Relaxed structures: Hf5Te4

The amount of Y in Hf5Te4 was varied, by putting it in place of one Hf atom (12-fold site) in cells of 27, 18 and 9 atoms. In each cell the atoms and the lattice relaxed.

Y substituting for Hf (12-fold site) in Hf5Te4 (I4/m), 6.67% Y, relaxed in r2SCAN:
{"group": "I4/m", "cell": {"a": 10.87, "c": 11.227}, "sites": [["Hf", "4e", 0, 0, 0.3338], ["Hf", "8h", 0.1327, 0.8089, 0.5], ["Hf", "16i", 0.1356, 0.8053, 0.1709], ["Te", "8h", 0.052, 0.283, 0], ["Te", "16i", 0.0506, 0.2833, 0.3342], ["Y", "2a", 0, 0, 0]]}

Y substituting for Hf (12-fold site) in Hf5Te4 (I4/m), 6.67% Y, relaxed in PBEsol:
{"group": "I4/m", "cell": {"a": 10.745, "c": 11.071}, "sites": [["Hf", "4e", 0, 0, 0.3338], ["Hf", "8h", 0.133, 0.8092, 0.5], ["Hf", "16i", 0.1354, 0.8062, 0.1701], ["Te", "8h", 0.0513, 0.2862, 0], ["Te", "16i", 0.0502, 0.2862, 0.334], ["Y", "2a", 0, 0, 0]]}

Y substituting for Hf (12-fold site) in Hf5Te4 (I4/m), 6.67% Y, relaxed in HSE06:
{"group": "I4/m", "cell": {"a": 10.885, "c": 11.128}, "sites": [["Hf", "4e", 0, 0, 0.3337], ["Hf", "8h", 0.1336, 0.8075, 0.5], ["Hf", "16i", 0.1361, 0.8044, 0.1702], ["Te", "8h", 0.0512, 0.2833, 0], ["Te", "16i", 0.0502, 0.2832, 0.334], ["Y", "2a", 0, 0, 0]]}

Y substituting for Hf (12-fold site) in Hf5Te4 (I4/m), 10% Y, relaxed in r2SCAN:
18
Lattice="-0.0002 0.0001 7.4676 -5.4653 -5.4643 -1.8668 5.4644 -5.4634 1.8666" pbc="T T T"
Te -0.561 -7.845 -0.004
Hf -3.339 -6.945 0.048
Y 0 0 0
Hf 1.479 -8.802 1.92
Te 2.384 -6.028 1.866
Te -2.365 -4.922 1.87
Hf -1.495 -2.136 1.917
Te -0.548 -7.828 3.737
Hf -3.332 -6.959 3.689
Te 0.547 -3.1 3.73
Hf 0 0 3.734
Hf 3.331 -3.969 3.778
Hf -1.48 -2.125 5.548
Hf 1.493 -8.792 5.55
Te 2.364 -6.006 5.598
Te -2.385 -4.9 5.602
Hf 3.338 -3.982 7.419
Te 0.56 -3.083 7.472

Y substituting for Hf (12-fold site) in Hf5Te4 (I4/m), 10% Y, relaxed in PBEsol:
18
Lattice="0.0006 0.0002 7.3632 -5.4001 -5.3984 -1.8414 5.3988 -5.397 1.8411" pbc="T T T"
Te -0.547 -7.712 -0.003
Hf -3.307 -6.86 0.035
Y 0 0 0
Te 2.318 -5.946 1.841
Te -2.308 -4.862 1.842
Hf 1.46 -8.702 1.88
Hf -1.471 -2.099 1.879
Hf -3.303 -6.868 3.647
Te -0.54 -7.703 3.684
Hf 3.302 -3.927 3.716
Te 0.54 -3.092 3.679
Hf 0 0 3.682
Hf 1.47 -8.696 5.484
Te 2.307 -5.933 5.521
Te -2.318 -4.849 5.522
Hf -1.46 -2.093 5.483
Hf 3.306 -3.935 7.328
Te 0.546 -3.083 7.366

Y substituting for Hf (12-fold site) in Hf5Te4 (I4/m), 10% Y, relaxed in HSE06:
18
Lattice="0.0002 -0.0001 7.407 -5.4684 -5.4685 -1.8518 5.4686 -5.4687 1.852" pbc="T T T"
Te -0.555 -7.848 -0.003
Hf -3.331 -6.955 0.043
Y 0 0 0
Hf 1.487 -8.801 1.899
Te 2.382 -6.028 1.851
Te -2.366 -4.927 1.855
Hf -1.498 -2.146 1.897
Te -0.545 -7.836 3.706
Hf -3.323 -6.966 3.664
Hf 3.323 -3.971 3.744
Te 0.546 -3.101 3.701
Hf 0 0 3.704
Hf 1.498 -8.792 5.511
Hf -1.486 -2.136 5.508
Te 2.366 -6.01 5.553
Te -2.381 -4.91 5.556
Hf 3.331 -3.982 7.364
Te 0.555 -3.089 7.41

Y substituting for Hf (12-fold site) in Hf5Te4 (I4/m), 20% Y, relaxed in r2SCAN:
{"group": "I4/m", "cell": {"a": 11.065, "c": 3.737}, "sites": [["Hf", "8h", 0.1401, 0.1986, 0.5], ["Te", "8h", 0.0492, 0.7185, 0], ["Y", "2a", 0, 0, 0]]}

Y substituting for Hf (12-fold site) in Hf5Te4 (I4/m), 20% Y, relaxed in PBEsol:
{"group": "I4/m", "cell": {"a": 10.917, "c": 3.685}, "sites": [["Hf", "8h", 0.139, 0.8027, 0.5], ["Te", "8h", 0.0491, 0.2848, 0], ["Y", "2a", 0, 0, 0]]}

Y substituting for Hf (12-fold site) in Hf5Te4 (I4/m), 20% Y, relaxed in HSE06:
{"group": "I4/m", "cell": {"a": 11.052, "c": 3.716}, "sites": [["Hf", "8h", 0.1396, 0.8012, 0.5], ["Te", "8h", 0.0494, 0.2819, 0], ["Y", "2a", 0, 0, 0]]}
